Relaxed structures: PdSi

Films of PdSi with (001) faces were cut to different thicknesses. Each has the bulk's composition, and bare surfaces. The in-plane lattice was held at the bulk's, and all atoms relaxed.

PdSi (Pnma), relaxed in LDA (Quantum ESPRESSO):
{"group": "Pnma", "cell": {"a": 5.509, "b": 3.44, "c": 6.028}, "sites": [["Pd", "4c", 0.005, 0.25, 0.8101], ["Si", "4c", 0.1773, 0.25, 0.4245]]}

The (001) surface of PdSi (Pnma), 6.0 Å film, relaxed in LDA (Quantum ESPRESSO):
8
Lattice="5.5087 0 0 0 3.4407 0 0 0 18.1221" pbc="T T F"
Si 3.801 0.86 6.634
Pd 5.422 2.581 7.315
Pd 2.733 2.581 7.903
Si 1.036 0.86 8.541
Si 4.473 2.581 9.581
Pd 2.776 0.86 10.219
Pd 0.087 0.86 10.807
Si 1.708 2.581 11.489

The (001) surface of PdSi (Pnma), 9.1 Å film, relaxed in LDA (Quantum ESPRESSO):
12
Lattice="5.5087 0 0 0 3.4407 0 0 0 21.1396" pbc="T T F"
Si 3.784 0.86 6.616
Pd 5.422 2.581 7.296
Pd 2.731 2.581 7.924
Si 1.023 0.86 8.539
Si 4.497 2.581 9.526
Pd 2.771 0.86 10.247
Pd 0.017 0.86 10.892
Si 1.743 2.581 11.614
Si 3.777 0.86 12.601
Pd 5.486 2.581 13.216
Pd 2.667 2.581 13.844
Si 1.03 0.86 14.524

The (001) surface of PdSi (Pnma), 12.1 Å film, relaxed in LDA (Quantum ESPRESSO):
16
Lattice="5.5087 0 0 0 3.4407 0 0 0 24.157" pbc="T T F"
Si 3.794 0.86 6.648
Pd 5.431 2.581 7.295
Pd 2.733 2.581 7.939
Si 1.012 0.86 8.551
Si 4.51 2.581 9.538
Pd 2.772 0.86 10.234
Pd 0.025 0.86 10.924
Si 1.767 2.581 11.619
Si 3.742 0.86 12.538
Pd 5.483 2.581 13.233
Pd 2.737 2.581 13.923
Si 0.999 0.86 14.619
Si 4.497 2.581 15.606
Pd 2.775 0.86 16.218
Pd 0.078 0.86 16.862
Si 1.714 2.581 17.509
